Tl2BiSbSe4 (C2/m)

The starting structure is that of TlSbTe2 (R-3m), with half of the Sb replaced by Bi and Te replaced by Se in one ordered arrangement.

VASP relaxed the cell in PBEsol, with PBE PAW potentials (Se, Sb, Tl_d, Bi_d), a 450 eV cutoff, Gaussian smearing of 0.02 eV. A copy was also relaxed with the machine-learned potential PET-OMat-S.

Computing times, on virtual CPUs of a shared server
Method | k-points | One run
PBEsol (VASP) | 6×6×4 | 3.8 min on 1 CPU
HSE06 (VASP) | 3×3×2 | 7 min on 4 CPUs
PET-OMat-S | n/a | under 1 s on 1 CPU
One run is the wall time to compute the 8-atom cell from scratch, at fixed geometry with those k-points, plus any analysis of its bands, orbitals and charges, which differs between methods.

A review of the runs doubts the band gap from HSE06 (VASP), as the step to a band edge, which was taken from another method's bands, may not hold here.

Formation energy (eV/atom): PBEsol gives −0.379, PET-OMat-S gives −0.400
Volume per atom (Å³): PBEsol gives 28.13, PET-OMat-S gives 30.03
Bulk modulus (GPa): PBEsol gives 44, PET-OMat-S gives 35
Shear modulus (GPa): PBEsol gives 23, PET-OMat-S gives 16
Debye temperature from elasticity (K): PBEsol gives 189, PET-OMat-S gives 161
Highest TO phonon at Γ (cm⁻¹): PBEsol gives 150, PET-OMat-S gives 146

It has no band gap in PBEsol.

At 0 K, PBEsol finds no imaginary vibration at the zone centre.

The crystal is monoclinic (C2/m). Its primitive cell in POSCAR format:
Tl2BiSbSe4
1.0
7.4716 -2.0987 -0.0086
7.4716 2.0987 -0.0086
-1.1681 0 7.1759
Se Sb Tl Bi
4 1 2 1
Direct
0.1091 0.1091 0.8762
0.8909 0.8909 0.1238
0.6109 0.6109 0.3635
0.3891 0.3891 0.6365
0.5 0.5 0
0.7467 0.7467 0.7493
0.2533 0.2533 0.2507
0 0 0.5

Tl has 6 Se at 3.18 to 3.19 Å; Bi has 6 Se at 2.94 to 2.95 Å; Sb has 6 Se at 2.88 to 2.89 Å.